Crystal record: LaAuSi (Pmma)

LaAuSi was modelled from SrAuSi (Pmma) by replacing Sr by La.

Method
r2SCAN: meta-GGA DFT (our DFT code), gave the structure
PBEsol: plane-wave DFT (our DFT code), relaxed for itself

Computing times, on virtual CPUs of a shared AMD EPYC server
Method | k-points | One run
r2SCAN (our DFT code) | 10×9×5 | 63 s on 1 CPU
PBEsol (our DFT code) | 10×9×5 | 33 s on 1 CPU
HSE06 (our DFT code) | 8×7×4 | 42 s on 4 CPUs
One run is the wall time to compute the 6-atom cell from scratch, at fixed geometry with those k-points, plus any analysis of its bands, orbitals and charges, which differs between methods.

The plasma energy is the unscreened one, from the bands' slopes on the Fermi surface, which was sampled on a fine grid of its own, and not on the k-mesh. It is not the plasmon's energy, which is shifted by transitions between bands. Among metals that have been measured, Drude fits to optical data mostly come within 10% of such values for simple and noble metals. They are up to about 40% lower for transition metals and their compounds, and lower still for strongly correlated ones. The mean over directions is a root mean square. Spin-orbit coupling can matter with Au: in tests on metals with 5d elements, it lowered the plasma energy by 5% typically and 17% at most. The resistivity is only the part that phonons cause in a perfect, ordered crystal, by the Boltzmann equation with harmonic phonons and no thermal expansion. In tests, half of 74 compounds measured 1.1 to 2 times r2SCAN's value, or 1.2 to 2.1 times PBEsol's, in part from their defects. A quarter measured more, carbides often several times as much, and a few about a third less than was computed. Spin-orbit coupling is left out, and can matter with Au: in tests with Ta, W, Re, Ir and Pt, leaving it out put the resistivity 4 to 36% low. The mean over directions is the inverse of the mean conductivity, and is near a polycrystal's value.

Structure
data_LaAuSi
_symmetry_space_group_name_H-M 'Pmma'
_symmetry_Int_Tables_number 51
_cell_length_a 4.309
_cell_length_b 4.205
_cell_length_c 7.768
_cell_angle_alpha 90
_cell_angle_beta 90
_cell_angle_gamma 90
loop_
_atom_site_label
_atom_site_fract_x
_atom_site_fract_y
_atom_site_fract_z
Si1 0.75 0.5 0.0711
La1 0.25 0 0.2349
Au1 0.25 0.5 0.609

Stability
At 0 K, r2SCAN finds no imaginary vibration in a supercell of 108 atoms.

Properties
Property | Method and value
Formation energy (eV/atom) | r2SCAN gives −0.833, PBEsol gives −0.783
Volume per atom (Å³) | r2SCAN gives 23.46, PBEsol gives 22.59
Resistivity from phonons at 300 K (mean over directions), in μΩ cm | r2SCAN gives 47.7, PBEsol gives 39.3
Drude plasma energy (mean over directions), in eV | r2SCAN gives 3.87, PBEsol gives 4.03

It has no band gap in r2SCAN. It has none in HSE06 either. rSCAN in the program GPAW has no result, as it didn't converge within the allowed steps.